Relaxed structures: HfTaPd10

In HfTaPd10, every Hf atom was replaced by V, Zr, Nb or Mo. Each began in the structure of HfTaPd10, and the atoms and the lattice relaxed within its symmetry.

TaVPd10 (C2/m), spin-polarized, relaxed in HSE06:
{"group": "C2/m", "cell": {"a": 7.922, "b": 7.924, "c": 6.074, "beta": 109.03}, "sites": [["Pd", "4e", 0.25, 0.25, 0], ["Pd", "4i", 0.1689, 0.5, 0.6793], ["Pd", "4i", 0.1703, 0, 0.6781], ["Pd", "8j", 0.0816, 0.2514, 0.326], ["Ta", "2b", 0, 0.5, 0], ["V", "2a", 0, 0, 0]]}

ZrTaPd10 (C2/m), relaxed in PBEsol:
{"group": "C2/m", "cell": {"a": 7.907, "b": 7.913, "c": 6.115, "beta": 108.86}, "sites": [["Pd", "4e", 0.25, 0.25, 0], ["Pd", "4i", 0.1659, 0.5, 0.6777], ["Pd", "4i", 0.1713, 0, 0.6725], ["Pd", "8j", 0.083, 0.253, 0.3313], ["Ta", "2b", 0, 0.5, 0], ["Zr", "2a", 0, 0, 0]]}

ZrTaPd10 (C2/m), relaxed in HSE06:
{"group": "C2/m", "cell": {"a": 7.974, "b": 7.965, "c": 6.15, "beta": 108.92}, "sites": [["Pd", "4e", 0.25, 0.25, 0], ["Pd", "4i", 0.166, 0.5, 0.681], ["Pd", "4i", 0.1725, 0, 0.6758], ["Pd", "8j", 0.0824, 0.2532, 0.3287], ["Ta", "2b", 0, 0.5, 0], ["Zr", "2a", 0, 0, 0]]}

TaNbPd10 (C2/m), relaxed in PBEsol:
{"group": "C2/m", "cell": {"a": 7.858, "b": 7.867, "c": 6.095, "beta": 108.8}, "sites": [["Nb", "2a", 0, 0, 0], ["Pd", "4e", 0.25, 0.25, 0], ["Pd", "4i", 0.1697, 0.5, 0.6789], ["Pd", "4i", 0.17, 0, 0.6785], ["Pd", "8j", 0.0821, 0.2506, 0.3286], ["Ta", "2b", 0, 0.5, 0]]}

TaNbPd10 (C2/m), relaxed in HSE06:
{"group": "C2/m", "cell": {"a": 7.922, "b": 7.907, "c": 6.127, "beta": 108.86}, "sites": [["Nb", "2a", 0, 0, 0], ["Pd", "4e", 0.25, 0.25, 0], ["Pd", "4i", 0.1707, 0, 0.6822], ["Pd", "4i", 0.1708, 0.5, 0.6827], ["Pd", "8j", 0.0815, 0.251, 0.3263], ["Ta", "2b", 0, 0.5, 0]]}

TaMoPd10 (C2/m), relaxed in PBEsol:
{"group": "C2/m", "cell": {"a": 7.825, "b": 7.815, "c": 6.096, "beta": 108.7}, "sites": [["Mo", "2a", 0, 0, 0], ["Pd", "4e", 0.25, 0.25, 0], ["Pd", "4i", 0.1699, 0, 0.6808], ["Pd", "4i", 0.17, 0.5, 0.6783], ["Pd", "8j", 0.0818, 0.249, 0.3277], ["Ta", "2b", 0, 0.5, 0]]}

TaMoPd10 (C2/m), relaxed in HSE06:
{"group": "C2/m", "cell": {"a": 7.879, "b": 7.851, "c": 6.129, "beta": 108.71}, "sites": [["Mo", "2a", 0, 0, 0], ["Pd", "4e", 0.25, 0.25, 0], ["Pd", "4i", 0.1705, 0, 0.6842], ["Pd", "4i", 0.171, 0.5, 0.682], ["Pd", "8j", 0.0812, 0.2494, 0.3252], ["Ta", "2b", 0, 0.5, 0]]}

TaVPd10 (C2/m), held on the lattice of HfTaPd10, spin-polarized, relaxed in r2SCAN:
{"group": "C2/m", "cell": {"a": 7.966, "b": 7.962, "c": 6.144, "beta": 108.91}, "sites": [["Pd", "4e", 0.25, 0.25, 0], ["Pd", "4i", 0.1699, 0, 0.6802], ["Pd", "4i", 0.17, 0.5, 0.6796], ["Pd", "8j", 0.0817, 0.2509, 0.3263], ["Ta", "2b", 0, 0.5, 0], ["V", "2a", 0, 0, 0]]}

TaVPd10 (C2/m), held on the lattice of HfTaPd10, spin-polarized, relaxed in PBEsol:
{"group": "C2/m", "cell": {"a": 7.906, "b": 7.907, "c": 6.103, "beta": 108.89}, "sites": [["Pd", "4e", 0.25, 0.25, 0], ["Pd", "4i", 0.1686, 0, 0.6815], ["Pd", "4i", 0.1711, 0.5, 0.6788], ["Pd", "8j", 0.0817, 0.2493, 0.3262], ["Ta", "2b", 0, 0.5, 0], ["V", "2a", 0, 0, 0]]}

TaVPd10 (C2/m), held on the lattice of HfTaPd10, spin-polarized, relaxed in HSE06:
{"group": "C2/m", "cell": {"a": 7.989, "b": 7.967, "c": 6.128, "beta": 109.02}, "sites": [["Pd", "4e", 0.25, 0.25, 0], ["Pd", "4i", 0.1687, 0.5, 0.6806], ["Pd", "4i", 0.171, 0, 0.6791], ["Pd", "8j", 0.0813, 0.2517, 0.3251], ["Ta", "2b", 0, 0.5, 0], ["V", "2a", 0, 0, 0]]}
